Relaxed structures: Sr2CaPBi

Hydrostatic pressure was applied to Sr2CaPBi. The atoms and the lattice relaxed at each pressure.

Sr2CaPBi (P4/mmm), unstable to distortion according to a learned potential, relaxed in PBEsol (VASP):
{"group": "P4/mmm", "cell": {"a": 5.699, "c": 5.371}, "sites": [["Bi", "1c", 0.5, 0.5, 0], ["Ca", "1a", 0, 0, 0], ["P", "1b", 0, 0, 0.5], ["Sr", "2e", 0, 0.5, 0.5]]}

Sr2CaPBi (P4/mmm), unstable to distortion according to a learned potential, relaxed in SOGGA (VASP):
{"group": "P4/mmm", "cell": {"a": 5.684, "c": 5.363}, "sites": [["Bi", "1c", 0.5, 0.5, 0], ["Ca", "1a", 0, 0, 0], ["P", "1b", 0, 0, 0.5], ["Sr", "2e", 0, 0.5, 0.5]]}

Sr2CaPBi (P4/mmm), unstable to distortion according to a learned potential, relaxed in r2SCAN+D4 (VASP):
{"group": "P4/mmm", "cell": {"a": 5.745, "c": 5.416}, "sites": [["Bi", "1c", 0.5, 0.5, 0], ["Ca", "1a", 0, 0, 0], ["P", "1b", 0, 0, 0.5], ["Sr", "2e", 0, 0.5, 0.5]]}

Sr2CaPBi (P4/mmm), unstable to distortion according to a learned potential, relaxed in LDA (SIESTA):
{"group": "P4/mmm", "cell": {"a": 5.632, "c": 5.299}, "sites": [["Bi", "1c", 0.5, 0.5, 0], ["Ca", "1a", 0, 0, 0], ["P", "1b", 0, 0, 0.5], ["Sr", "2e", 0, 0.5, 0.5]]}

Sr2CaPBi (P4/mmm), at 1.5 GPa, relaxed in HSE06 (VASP):
{"group": "P4/mmm", "cell": {"a": 5.675, "c": 5.359}, "sites": [["Bi", "1c", 0.5, 0.5, 0], ["Ca", "1a", 0, 0, 0], ["P", "1b", 0, 0, 0.5], ["Sr", "2e", 0, 0.5, 0.5]]}

Sr2CaPBi (P4/mmm), at 1.5 GPa, relaxed in PBEsol (VASP):
{"group": "P4/mmm", "cell": {"a": 5.622, "c": 5.304}, "sites": [["Bi", "1c", 0.5, 0.5, 0], ["Ca", "1a", 0, 0, 0], ["P", "1b", 0, 0, 0.5], ["Sr", "2e", 0, 0.5, 0.5]]}

Sr2CaPBi (P4/mmm), at 1.5 GPa, relaxed in r2SCAN (VASP):
{"group": "P4/mmm", "cell": {"a": 5.684, "c": 5.361}, "sites": [["Bi", "1c", 0.5, 0.5, 0], ["Ca", "1a", 0, 0, 0], ["P", "1b", 0, 0, 0.5], ["Sr", "2e", 0, 0.5, 0.5]]}

Sr2CaPBi (P4/mmm), at 1.5 GPa, relaxed in SOGGA (VASP):
{"group": "P4/mmm", "cell": {"a": 5.608, "c": 5.297}, "sites": [["Bi", "1c", 0.5, 0.5, 0], ["Ca", "1a", 0, 0, 0], ["P", "1b", 0, 0, 0.5], ["Sr", "2e", 0, 0.5, 0.5]]}

Sr2CaPBi (P4/mmm), at 1.5 GPa, relaxed in r2SCAN+D4 (VASP):
{"group": "P4/mmm", "cell": {"a": 5.669, "c": 5.349}, "sites": [["Bi", "1c", 0.5, 0.5, 0], ["Ca", "1a", 0, 0, 0], ["P", "1b", 0, 0, 0.5], ["Sr", "2e", 0, 0.5, 0.5]]}

Sr2CaPBi (P4/mmm), at 1.5 GPa, relaxed in LDA (SIESTA):
{"group": "P4/mmm", "cell": {"a": 5.56, "c": 5.238}, "sites": [["Bi", "1c", 0.5, 0.5, 0], ["Ca", "1a", 0, 0, 0], ["P", "1b", 0, 0, 0.5], ["Sr", "2e", 0, 0.5, 0.5]]}

Sr2CaPBi (P4/mmm), at 3 GPa, relaxed in HSE06 (VASP):
{"group": "P4/mmm", "cell": {"a": 5.609, "c": 5.3}, "sites": [["Bi", "1c", 0.5, 0.5, 0], ["Ca", "1a", 0, 0, 0], ["P", "1b", 0, 0, 0.5], ["Sr", "2e", 0, 0.5, 0.5]]}

Sr2CaPBi (P4/mmm), at 3 GPa, relaxed in PBEsol (VASP):
{"group": "P4/mmm", "cell": {"a": 5.556, "c": 5.247}, "sites": [["Bi", "1c", 0.5, 0.5, 0], ["Ca", "1a", 0, 0, 0], ["P", "1b", 0, 0, 0.5], ["Sr", "2e", 0, 0.5, 0.5]]}

Sr2CaPBi (P4/mmm), at 3 GPa, relaxed in r2SCAN (VASP):
{"group": "P4/mmm", "cell": {"a": 5.618, "c": 5.303}, "sites": [["Bi", "1c", 0.5, 0.5, 0], ["Ca", "1a", 0, 0, 0], ["P", "1b", 0, 0, 0.5], ["Sr", "2e", 0, 0.5, 0.5]]}

Sr2CaPBi (P4/mmm), at 3 GPa, relaxed in SOGGA (VASP):
{"group": "P4/mmm", "cell": {"a": 5.543, "c": 5.24}, "sites": [["Bi", "1c", 0.5, 0.5, 0], ["Ca", "1a", 0, 0, 0], ["P", "1b", 0, 0, 0.5], ["Sr", "2e", 0, 0.5, 0.5]]}

Sr2CaPBi (P4/mmm), at 3 GPa, relaxed in r2SCAN+D4 (VASP):
{"group": "P4/mmm", "cell": {"a": 5.604, "c": 5.291}, "sites": [["Bi", "1c", 0.5, 0.5, 0], ["Ca", "1a", 0, 0, 0], ["P", "1b", 0, 0, 0.5], ["Sr", "2e", 0, 0.5, 0.5]]}

Sr2CaPBi (P4/mmm), at 3 GPa, relaxed in LDA (SIESTA):
{"group": "P4/mmm", "cell": {"a": 5.497, "c": 5.183}, "sites": [["Bi", "1c", 0.5, 0.5, 0], ["Ca", "1a", 0, 0, 0], ["P", "1b", 0, 0, 0.5], ["Sr", "2e", 0, 0.5, 0.5]]}

Sr2CaPBi (P4/mmm), at 6 GPa, relaxed in HSE06 (VASP):
{"group": "P4/mmm", "cell": {"a": 5.499, "c": 5.202}, "sites": [["Bi", "1c", 0.5, 0.5, 0], ["Ca", "1a", 0, 0, 0], ["P", "1b", 0, 0, 0.5], ["Sr", "2e", 0, 0.5, 0.5]]}

Sr2CaPBi (P4/mmm), at 6 GPa, relaxed in PBEsol (VASP):
{"group": "P4/mmm", "cell": {"a": 5.448, "c": 5.15}, "sites": [["Bi", "1c", 0.5, 0.5, 0], ["Ca", "1a", 0, 0, 0], ["P", "1b", 0, 0, 0.5], ["Sr", "2e", 0, 0.5, 0.5]]}

Sr2CaPBi (P4/mmm), at 6 GPa, relaxed in r2SCAN (VASP):
{"group": "P4/mmm", "cell": {"a": 5.508, "c": 5.206}, "sites": [["Bi", "1c", 0.5, 0.5, 0], ["Ca", "1a", 0, 0, 0], ["P", "1b", 0, 0, 0.5], ["Sr", "2e", 0, 0.5, 0.5]]}

Sr2CaPBi (P4/mmm), at 6 GPa, relaxed in SOGGA (VASP):
{"group": "P4/mmm", "cell": {"a": 5.436, "c": 5.144}, "sites": [["Bi", "1c", 0.5, 0.5, 0], ["Ca", "1a", 0, 0, 0], ["P", "1b", 0, 0, 0.5], ["Sr", "2e", 0, 0.5, 0.5]]}

Sr2CaPBi (P4/mmm), at 6 GPa, relaxed in r2SCAN+D4 (VASP):
{"group": "P4/mmm", "cell": {"a": 5.496, "c": 5.195}, "sites": [["Bi", "1c", 0.5, 0.5, 0], ["Ca", "1a", 0, 0, 0], ["P", "1b", 0, 0, 0.5], ["Sr", "2e", 0, 0.5, 0.5]]}

Sr2CaPBi (P4/mmm), at 6 GPa, relaxed in LDA (SIESTA):
{"group": "P4/mmm", "cell": {"a": 5.392, "c": 5.092}, "sites": [["Bi", "1c", 0.5, 0.5, 0], ["Ca", "1a", 0, 0, 0], ["P", "1b", 0, 0, 0.5], ["Sr", "2e", 0, 0.5, 0.5]]}
